Relaxed structures: In2Bi3Sb

A uniaxial stress strained In2Bi3Sb along [0001]. Positive strain is tensile. The atoms and the rest of the lattice relaxed, so that the only stress is the imposed one.

In2Bi3Sb (P-6m2), unstable to distortion according to a learned potential, relaxed in PBEsol (GPAW) (doubtful: the k-mesh, or the interpolation on it, may be too coarse):
{"group": "P-6m2", "cell": {"a": 5.605, "c": 6.411}, "sites": [["Bi", "1c", "1/3", "2/3", 0], ["Bi", "1d", "1/3", "2/3", 0.5], ["Bi", "1f", "2/3", "1/3", 0.5], ["In", "2g", 0, 0, 0.2472], ["Sb", "1e", "2/3", "1/3", 0]]}

In2Bi3Sb (P-6m2), unstable to distortion according to a learned potential, relaxed in LDA (VASP) (doubtful: the k-mesh, or the interpolation on it, may be too coarse):
{"group": "P-6m2", "cell": {"a": 5.581, "c": 6.367}, "sites": [["Bi", "1c", "1/3", "2/3", 0], ["Bi", "1d", "1/3", "2/3", 0.5], ["Bi", "1f", "2/3", "1/3", 0.5], ["In", "2g", 0, 0, 0.2472], ["Sb", "1e", "2/3", "1/3", 0]]}

In2Bi3Sb (P-6m2), -1.5% uniaxial strain along [0001], relaxed in r2SCAN (VASP) (doubtful: the k-mesh, or the interpolation on it, may be too coarse):
{"group": "P-6m2", "cell": {"a": 5.717, "c": 6.407}, "sites": [["Bi", "1c", "1/3", "2/3", 0], ["Bi", "1d", "1/3", "2/3", 0.5], ["Bi", "1f", "2/3", "1/3", 0.5], ["In", "2g", 0, 0, 0.2475], ["Sb", "1e", "2/3", "1/3", 0]]}

In2Bi3Sb (P-6m2), -1.5% uniaxial strain along [0001], relaxed in PBEsol (GPAW) (doubtful: the k-mesh, or the interpolation on it, may be too coarse):
{"group": "P-6m2", "cell": {"a": 5.62, "c": 6.315}, "sites": [["Bi", "1c", "1/3", "2/3", 0], ["Bi", "1d", "1/3", "2/3", 0.5], ["Bi", "1f", "2/3", "1/3", 0.5], ["In", "2g", 0, 0, 0.2476], ["Sb", "1e", "2/3", "1/3", 0]]}

In2Bi3Sb (P-6m2), -3% uniaxial strain along [0001], relaxed in r2SCAN (VASP) (doubtful: the k-mesh, or the interpolation on it, may be too coarse):
{"group": "P-6m2", "cell": {"a": 5.729, "c": 6.309}, "sites": [["Bi", "1c", "1/3", "2/3", 0], ["Bi", "1d", "1/3", "2/3", 0.5], ["Bi", "1f", "2/3", "1/3", 0.5], ["In", "2g", 0, 0, 0.2478], ["Sb", "1e", "2/3", "1/3", 0]]}

In2Bi3Sb (P-6m2), -3% uniaxial strain along [0001], relaxed in PBEsol (GPAW) (doubtful: the k-mesh, or the interpolation on it, may be too coarse):
{"group": "P-6m2", "cell": {"a": 5.63, "c": 6.219}, "sites": [["Bi", "1c", "1/3", "2/3", 0], ["Bi", "1d", "1/3", "2/3", 0.5], ["Bi", "1f", "2/3", "1/3", 0.5], ["In", "2g", 0, 0, 0.2478], ["Sb", "1e", "2/3", "1/3", 0]]}

In2Bi3Sb (P-6m2), -4.5% uniaxial strain along [0001], relaxed in r2SCAN (VASP) (doubtful: the k-mesh, or the interpolation on it, may be too coarse):
{"group": "P-6m2", "cell": {"a": 5.737, "c": 6.212}, "sites": [["Bi", "1c", "1/3", "2/3", 0], ["Bi", "1d", "1/3", "2/3", 0.5], ["Bi", "1f", "2/3", "1/3", 0.5], ["In", "2g", 0, 0, 0.2481], ["Sb", "1e", "2/3", "1/3", 0]]}

In2Bi3Sb (P-6m2), -4.5% uniaxial strain along [0001], relaxed in PBEsol (GPAW) (doubtful: the k-mesh, or the interpolation on it, may be too coarse):
{"group": "P-6m2", "cell": {"a": 5.637, "c": 6.123}, "sites": [["Bi", "1c", "1/3", "2/3", 0], ["Bi", "1d", "1/3", "2/3", 0.5], ["Bi", "1f", "2/3", "1/3", 0.5], ["In", "2g", 0, 0, 0.2481], ["Sb", "1e", "2/3", "1/3", 0]]}

In2Bi3Sb (P-6m2), -4.5% uniaxial strain along [0001], relaxed in LDA (VASP) (doubtful: the k-mesh, or the interpolation on it, may be too coarse):
{"group": "P-6m2", "cell": {"a": 5.613, "c": 6.08}, "sites": [["Bi", "1c", "1/3", "2/3", 0], ["Bi", "1d", "1/3", "2/3", 0.5], ["Bi", "1f", "2/3", "1/3", 0.5], ["In", "2g", 0, 0, 0.248], ["Sb", "1e", "2/3", "1/3", 0]]}

In2Bi3Sb (P-6m2), -4.5% uniaxial strain along [0001], other dimensions held, relaxed in r2SCAN (VASP) (doubtful: the k-mesh, or the interpolation on it, may be too coarse):
{"group": "P-6m2", "cell": {"a": 5.701, "c": 6.212}, "sites": [["Bi", "1c", "1/3", "2/3", 0], ["Bi", "1d", "1/3", "2/3", 0.5], ["Bi", "1f", "2/3", "1/3", 0.5], ["In", "2g", 0, 0, 0.248], ["Sb", "1e", "2/3", "1/3", 0]]}

In2Bi3Sb (P-6m2), -4.5% uniaxial strain along [0001], other dimensions held, relaxed in PBEsol (GPAW) (doubtful: the k-mesh, or the interpolation on it, may be too coarse):
{"group": "P-6m2", "cell": {"a": 5.605, "c": 6.123}, "sites": [["Bi", "1c", "1/3", "2/3", 0], ["Bi", "1d", "1/3", "2/3", 0.5], ["Bi", "1f", "2/3", "1/3", 0.5], ["In", "2g", 0, 0, 0.248], ["Sb", "1e", "2/3", "1/3", 0]]}
